Relaxed structures: NiCN2

One point defect at a time was put into NiCN2: C-on-N antisite; Ni vacancy; C-on-Ni antisite. The perfect cell has 32 atoms. Its lattice was held, and the atoms relaxed.

A neutral C-on-N antisite in NiCN2 (Cmcm), 32-atom cell, spin-polarized, relaxed in PBEsol:
32
Lattice="-3.0592 5.2584 0 -3.0592 -5.2584 0 3.0592 0 9.1773" pbc="T T T"
Ni -3.059 -5.207 0.017
Ni -4.548 -2.659 0.023
Ni -1.571 -2.659 0.023
C -3.059 -3.503 1.002
N -3.059 1.759 1.042
N -4.588 -0.872 1.051
N -1.531 -0.872 1.051
C -3.059 -3.491 2.317
C -4.586 -0.873 2.291
C -1.533 -0.873 2.291
C -3.059 1.752 2.284
N -1.526 -0.869 3.527
N -3.059 1.761 3.52
N -1.533 4.389 3.527
N 0 1.774 3.559
Ni -1.541 -2.631 4.585
Ni -3.059 -0.005 4.585
Ni 0 0.01 4.574
Ni -1.519 2.628 4.585
N -1.528 -4.387 5.633
N -1.531 0.871 5.633
N 0 -1.767 5.656
N -3.059 -1.75 5.674
C 0 -1.765 6.89
C -1.529 0.875 6.872
C 1.529 0.875 6.872
C 0 3.505 6.91
N 0 -1.755 8.133
N -1.521 0.861 8.108
N 1.521 0.861 8.108
N 0 3.498 8.147
Ni 0 0.001 9.168

A neutral Ni vacancy in NiCN2 (Cmcm), 32-atom cell, spin-polarized, relaxed in PBEsol:
{"group": "C2/m", "cell": {"a": 10.517, "b": 6.118, "c": 10.577, "beta": 119.81}, "sites": [["C", "4i", 0.2056, 0.5, 0.7506], ["C", "4i", 0.2081, 0, 0.7466], ["C", "8j", 0.0413, 0.2586, 0.2519], ["N", "4i", 0.1403, 0, 0.6112], ["N", "4i", 0.1428, 0.5, 0.6137], ["N", "4i", 0.2268, 0.5, 0.1192], ["N", "4i", 0.2389, 0, 0.1174], ["N", "8j", 0.03, 0.2731, 0.88], ["N", "8j", 0.1131, 0.2482, 0.389], ["Ni", "2b", 0, 0.5, 0], ["Ni", "4e", 0.25, 0.25, 0], ["Ni", "4h", 0, 0.2526, 0.5], ["Ni", "4i", 0.2496, 0, 0.4971]]}

A neutral C-on-Ni antisite in NiCN2 (Cmcm), 32-atom cell, spin-polarized, relaxed in PBEsol:
32
Lattice="-3.0592 5.2584 0 -3.0592 -5.2584 0 3.0592 0 9.1773" pbc="T T T"
C -0.901 0.514 0.318
N -3.337 -3.759 1.028
N -1.365 -0.563 0.997
N -3.211 1.888 1.076
N -4.445 -0.904 1.181
C -0.996 -0.279 2.31
C -0.311 1.022 2.329
C -3.144 1.755 2.294
C -4.428 -0.93 2.391
N -1.23 -0.883 3.456
N -3.059 1.634 3.533
N 0.072 1.552 3.486
N -1.395 4.327 3.647
Ni -1.551 -2.619 4.291
Ni -2.959 -0.08 4.54
Ni -1.448 2.517 4.541
Ni 0.069 -0.054 4.651
N -2.96 -1.78 5.501
N 0.048 -1.821 5.625
N -1.544 0.793 5.559
N 1.5 0.721 5.87
C -1.542 0.905 6.81
C 0.06 3.461 6.754
C -0.011 -1.761 6.855
C 1.638 0.725 7.063
N -1.516 1.027 8.021
N -0.02 3.435 7.969
N -0.05 -1.7 8.096
N 1.515 0.901 8.324
Ni 1.484 -2.499 9.094
Ni -1.642 -2.425 9.174
Ni -0.225 0.074 9.154
